Relaxed structures: FePd

In FePd, every Fe atom was replaced by Mn, Co or Pt. Each began in the structure of FePd, and the atoms and the lattice relaxed within its symmetry.

FePd (P4/mmm), spin-polarized, unstable to distortion according to a learned potential, relaxed in RPBE (VASP):
{"group": "P4/mmm", "cell": {"a": 2.736, "c": 3.808}, "sites": [["Fe", "1a", 0, 0, 0], ["Pd", "1d", 0.5, 0.5, 0.5]]}

MnPd (P4/mmm), spin-polarized, not the ground state, relaxed in RPBE (VASP):
{"group": "P4/mmm", "cell": {"a": 3.024, "c": 3.426}, "sites": [["Mn", "1a", 0, 0, 0], ["Pd", "1d", 0.5, 0.5, 0.5]]}

CoPd (P4/mmm), spin-polarized, unstable to distortion according to a learned potential, relaxed in RPBE (VASP):
{"group": "P4/mmm", "cell": {"a": 2.685, "c": 3.8}, "sites": [["Co", "1a", 0, 0, 0], ["Pd", "1d", 0.5, 0.5, 0.5]]}

PtPd (P4/mmm), relaxed in RPBE (VASP):
{"group": "P4/mmm", "cell": {"a": 2.809, "c": 3.989}, "sites": [["Pd", "1d", 0.5, 0.5, 0.5], ["Pt", "1a", 0, 0, 0]]}

PtPd (P4/mmm), held on the lattice of FePd, relaxed in PBEsol (GPAW):
{"group": "P4/mmm", "cell": {"a": 2.67, "c": 3.72}, "sites": [["Pd", "1d", 0.5, 0.5, 0.5], ["Pt", "1a", 0, 0, 0]]}

PtPd (P4/mmm), held on the lattice of FePd, relaxed in RPBE (VASP):
{"group": "P4/mmm", "cell": {"a": 2.735, "c": 3.808}, "sites": [["Pd", "1d", 0.5, 0.5, 0.5], ["Pt", "1a", 0, 0, 0]]}
